Trigonal Ca2AlGa3B4O14 from first principles

This crystal was derived from CaAl2B2O7 (R-3c) by replacing 75% of the Al by Ga in an ordered pattern.

VASP relaxed the cell in r2SCAN, with PBE PAW potentials (B, O, Al, Ca_sv, Ga_d), a 520 eV cutoff, Gaussian smearing of 0.02 eV. That geometry also served for the hybrid HSE06 (VASP). A copy was also relaxed with PBEsol (VASP).

Computing times, on virtual CPUs of a shared Intel Xeon server
Method | k-points | One run
r2SCAN (VASP) | 5×5×5 | 3.9 min on 12 CPUs
PBEsol (VASP) | 5×5×5 | 4.2 min on 4 CPUs
SCAN (VASP) | 5×5×5 | 21 min on 4 CPUs
HSE06 (VASP) | 3×3×3 | 16 min on 16 CPUs
One run is the wall time to compute the 24-atom cell from scratch, at fixed geometry with those k-points, plus any analysis of its bands, orbitals and charges, which differs between methods.

Trigonal, R3 (No. 146, hexagonal axes), with a = 4.873 Å, c = 47.704 Å
B 3a (0, 0, 0.6357), 3a (0, 0, 0.3657), 3a (0, 0, 0.8648), 3a (0, 0, 0.1341)
O 3a (0, 0, 0.7485), 3a (0, 0, 0.2503), 9b (0.3745, 0.0628, 0.1972), 9b (0.2922, 0.2705, 0.1351), 9b (0.0618, 0.3749, 0.3034), 9b (0.0313, 0.6216, 0.0314)
Al 3a (0, 0, 0.7134)
Ga 3a (0, 0, 0.2869), 3a (0, 0, 0.7852), 3a (0, 0, 0.2136)
Ca 3a (0, 0, 0.4994), 3a (0, 0, 0.0013)

Method | Band gap (eV) | Formation energy (eV/atom) | Volume per atom (Å³) | Harmonic-mean electron mass (m_e)
r2SCAN | 4.72 | −2.702 | 13.62 | 0.603
HSE06 | 5.93 | n/a | n/a | n/a
PBEsol | 4.13 | −2.545 | 13.56 | 0.613

In r2SCAN the gap is direct; the valence edge is mainly O p; the conduction edge is mainly O s and Ga s.

At 0 K, the machine-learned potential MACE-MPA-0 finds it unstable, with imaginary vibration at the zone centre (down to 58i cm⁻¹).